Relaxed structures: Si3Ge2Sn

A uniaxial stress strained Si3Ge2Sn along [0001]. Positive strain is tensile. Indices refer to the conventional cell of the ordered crystal (P3m1). The atoms and the rest of the lattice relaxed, so that the only stress is the imposed one.

Si3Ge2Sn (P3m1), relaxed in HSE06 (VASP):
{"group": "P3m1", "cell": {"a": 4.021, "c": 9.919}, "sites": [["Ge", "1b", "1/3", "2/3", 0.5169], ["Ge", "1c", "2/3", "1/3", 0.8346], ["Si", "1a", 0, 0, 0.1508], ["Si", "1b", "1/3", "2/3", 0.7572], ["Si", "1c", "2/3", "1/3", 0.0782], ["Sn", "1a", 0, 0, 0.4123]]}

Si3Ge2Sn (P3m1), relaxed in PBEsol (Quantum ESPRESSO):
{"group": "P3m1", "cell": {"a": 4.01, "c": 9.906}, "sites": [["Ge", "1b", "1/3", "2/3", 0.518], ["Ge", "1c", "2/3", "1/3", 0.8349], ["Si", "1a", 0, 0, 0.1497], ["Si", "1b", "1/3", "2/3", 0.758], ["Si", "1c", "2/3", "1/3", 0.0782], ["Sn", "1a", 0, 0, 0.4111]]}

Si3Ge2Sn (P3m1), relaxed in r2SCAN (VASP):
{"group": "P3m1", "cell": {"a": 4.021, "c": 9.922}, "sites": [["Ge", "1b", "1/3", "2/3", 0.5175], ["Ge", "1c", "2/3", "1/3", 0.8346], ["Si", "1a", 0, 0, 0.1504], ["Si", "1b", "1/3", "2/3", 0.7572], ["Si", "1c", "2/3", "1/3", 0.078], ["Sn", "1a", 0, 0, 0.4123]]}

Si3Ge2Sn (P3m1), relaxed in SCAN+rVV10 (VASP):
{"group": "P3m1", "cell": {"a": 4.002, "c": 9.878}, "sites": [["Ge", "1b", "1/3", "2/3", 0.5178], ["Ge", "1c", "2/3", "1/3", 0.8347], ["Si", "1a", 0, 0, 0.15], ["Si", "1b", "1/3", "2/3", 0.7577], ["Si", "1c", "2/3", "1/3", 0.0778], ["Sn", "1a", 0, 0, 0.4121]]}

Si3Ge2Sn (P3m1), -0.8% uniaxial strain along [0001], relaxed in HSE06 (VASP):
{"group": "P3m1", "cell": {"a": 4.026, "c": 9.84}, "sites": [["Ge", "1b", "1/3", "2/3", 0.5164], ["Ge", "1c", "2/3", "1/3", 0.8343], ["Si", "1a", 0, 0, 0.1504], ["Si", "1b", "1/3", "2/3", 0.7575], ["Si", "1c", "2/3", "1/3", 0.0786], ["Sn", "1a", 0, 0, 0.4127]]}

Si3Ge2Sn (P3m1), -0.8% uniaxial strain along [0001], relaxed in PBEsol (Quantum ESPRESSO):
{"group": "P3m1", "cell": {"a": 4.017, "c": 9.826}, "sites": [["Ge", "1b", "1/3", "2/3", 0.5175], ["Ge", "1c", "2/3", "1/3", 0.8345], ["Si", "1a", 0, 0, 0.1492], ["Si", "1b", "1/3", "2/3", 0.7585], ["Si", "1c", "2/3", "1/3", 0.0787], ["Sn", "1a", 0, 0, 0.4116]]}

Si3Ge2Sn (P3m1), -0.8% uniaxial strain along [0001], relaxed in r2SCAN (VASP):
{"group": "P3m1", "cell": {"a": 4.027, "c": 9.843}, "sites": [["Ge", "1b", "1/3", "2/3", 0.517], ["Ge", "1c", "2/3", "1/3", 0.8343], ["Si", "1a", 0, 0, 0.15], ["Si", "1b", "1/3", "2/3", 0.7577], ["Si", "1c", "2/3", "1/3", 0.0784], ["Sn", "1a", 0, 0, 0.4126]]}

Si3Ge2Sn (P3m1), -0.8% uniaxial strain along [0001], relaxed in SCAN+rVV10 (VASP):
{"group": "P3m1", "cell": {"a": 4.008, "c": 9.8}, "sites": [["Ge", "1b", "1/3", "2/3", 0.5175], ["Ge", "1c", "2/3", "1/3", 0.8339], ["Si", "1a", 0, 0, 0.1498], ["Si", "1b", "1/3", "2/3", 0.758], ["Si", "1c", "2/3", "1/3", 0.0782], ["Sn", "1a", 0, 0, 0.4127]]}

Si3Ge2Sn (P3m1), -1.6% uniaxial strain along [0001], relaxed in HSE06 (VASP):
{"group": "P3m1", "cell": {"a": 4.032, "c": 9.76}, "sites": [["Ge", "1b", "1/3", "2/3", 0.5159], ["Ge", "1c", "2/3", "1/3", 0.8339], ["Si", "1a", 0, 0, 0.15], ["Si", "1b", "1/3", "2/3", 0.7579], ["Si", "1c", "2/3", "1/3", 0.0791], ["Sn", "1a", 0, 0, 0.4131]]}

Si3Ge2Sn (P3m1), -1.6% uniaxial strain along [0001], relaxed in PBEsol (Quantum ESPRESSO):
{"group": "P3m1", "cell": {"a": 4.024, "c": 9.747}, "sites": [["Ge", "1b", "1/3", "2/3", 0.517], ["Ge", "1c", "2/3", "1/3", 0.834], ["Si", "1a", 0, 0, 0.1487], ["Si", "1b", "1/3", "2/3", 0.759], ["Si", "1c", "2/3", "1/3", 0.0792], ["Sn", "1a", 0, 0, 0.412]]}

Si3Ge2Sn (P3m1), -1.6% uniaxial strain along [0001], relaxed in r2SCAN (VASP):
{"group": "P3m1", "cell": {"a": 4.033, "c": 9.763}, "sites": [["Ge", "1b", "1/3", "2/3", 0.5165], ["Ge", "1c", "2/3", "1/3", 0.8339], ["Si", "1a", 0, 0, 0.1496], ["Si", "1b", "1/3", "2/3", 0.7581], ["Si", "1c", "2/3", "1/3", 0.0789], ["Sn", "1a", 0, 0, 0.413]]}

Si3Ge2Sn (P3m1), -1.6% uniaxial strain along [0001], relaxed in SCAN+rVV10 (VASP):
{"group": "P3m1", "cell": {"a": 4.013, "c": 9.721}, "sites": [["Ge", "1b", "1/3", "2/3", 0.517], ["Ge", "1c", "2/3", "1/3", 0.8336], ["Si", "1a", 0, 0, 0.1493], ["Si", "1b", "1/3", "2/3", 0.7584], ["Si", "1c", "2/3", "1/3", 0.0787], ["Sn", "1a", 0, 0, 0.413]]}

Si3Ge2Sn (P3m1), -2.4% uniaxial strain along [0001], relaxed in HSE06 (VASP):
{"group": "P3m1", "cell": {"a": 4.038, "c": 9.681}, "sites": [["Ge", "1b", "1/3", "2/3", 0.5154], ["Ge", "1c", "2/3", "1/3", 0.8334], ["Si", "1a", 0, 0, 0.1496], ["Si", "1b", "1/3", "2/3", 0.7584], ["Si", "1c", "2/3", "1/3", 0.0796], ["Sn", "1a", 0, 0, 0.4136]]}

Si3Ge2Sn (P3m1), -2.4% uniaxial strain along [0001], relaxed in PBEsol (Quantum ESPRESSO):
{"group": "P3m1", "cell": {"a": 4.032, "c": 9.668}, "sites": [["Ge", "1b", "1/3", "2/3", 0.5165], ["Ge", "1c", "2/3", "1/3", 0.8335], ["Si", "1a", 0, 0, 0.1482], ["Si", "1b", "1/3", "2/3", 0.7596], ["Si", "1c", "2/3", "1/3", 0.0798], ["Sn", "1a", 0, 0, 0.4124]]}

Si3Ge2Sn (P3m1), -2.4% uniaxial strain along [0001], relaxed in r2SCAN (VASP):
{"group": "P3m1", "cell": {"a": 4.039, "c": 9.684}, "sites": [["Ge", "1b", "1/3", "2/3", 0.5161], ["Ge", "1c", "2/3", "1/3", 0.8334], ["Si", "1a", 0, 0, 0.1491], ["Si", "1b", "1/3", "2/3", 0.7586], ["Si", "1c", "2/3", "1/3", 0.0794], ["Sn", "1a", 0, 0, 0.4134]]}

Si3Ge2Sn (P3m1), -2.4% uniaxial strain along [0001], relaxed in SCAN+rVV10 (VASP):
{"group": "P3m1", "cell": {"a": 4.019, "c": 9.642}, "sites": [["Ge", "1b", "1/3", "2/3", 0.5166], ["Ge", "1c", "2/3", "1/3", 0.8332], ["Si", "1a", 0, 0, 0.1488], ["Si", "1b", "1/3", "2/3", 0.7589], ["Si", "1c", "2/3", "1/3", 0.0791], ["Sn", "1a", 0, 0, 0.4133]]}

Si3Ge2Sn (P3m1), -2.4% uniaxial strain along [0001], other dimensions held, relaxed in HSE06 (VASP):
{"group": "P3m1", "cell": {"a": 4.021, "c": 9.681}, "sites": [["Ge", "1b", "1/3", "2/3", 0.5158], ["Ge", "1c", "2/3", "1/3", 0.8336], ["Si", "1a", 0, 0, 0.1496], ["Si", "1b", "1/3", "2/3", 0.7584], ["Si", "1c", "2/3", "1/3", 0.0794], ["Sn", "1a", 0, 0, 0.4132]]}

Si3Ge2Sn (P3m1), -2.4% uniaxial strain along [0001], other dimensions held, relaxed in PBEsol (Quantum ESPRESSO):
{"group": "P3m1", "cell": {"a": 4.01, "c": 9.668}, "sites": [["Ge", "1b", "1/3", "2/3", 0.517], ["Ge", "1c", "2/3", "1/3", 0.8338], ["Si", "1a", 0, 0, 0.1481], ["Si", "1b", "1/3", "2/3", 0.7596], ["Si", "1c", "2/3", "1/3", 0.0796], ["Sn", "1a", 0, 0, 0.4118]]}

Si3Ge2Sn (P3m1), -2.4% uniaxial strain along [0001], other dimensions held, relaxed in r2SCAN (VASP):
{"group": "P3m1", "cell": {"a": 4.021, "c": 9.684}, "sites": [["Ge", "1b", "1/3", "2/3", 0.5165], ["Ge", "1c", "2/3", "1/3", 0.8336], ["Si", "1a", 0, 0, 0.1491], ["Si", "1b", "1/3", "2/3", 0.7586], ["Si", "1c", "2/3", "1/3", 0.0792], ["Sn", "1a", 0, 0, 0.413]]}

Si3Ge2Sn (P3m1), -2.4% uniaxial strain along [0001], other dimensions held, relaxed in SCAN+rVV10 (VASP):
{"group": "P3m1", "cell": {"a": 4.002, "c": 9.642}, "sites": [["Ge", "1b", "1/3", "2/3", 0.517], ["Ge", "1c", "2/3", "1/3", 0.8334], ["Si", "1a", 0, 0, 0.1488], ["Si", "1b", "1/3", "2/3", 0.7589], ["Si", "1c", "2/3", "1/3", 0.079], ["Sn", "1a", 0, 0, 0.4129]]}
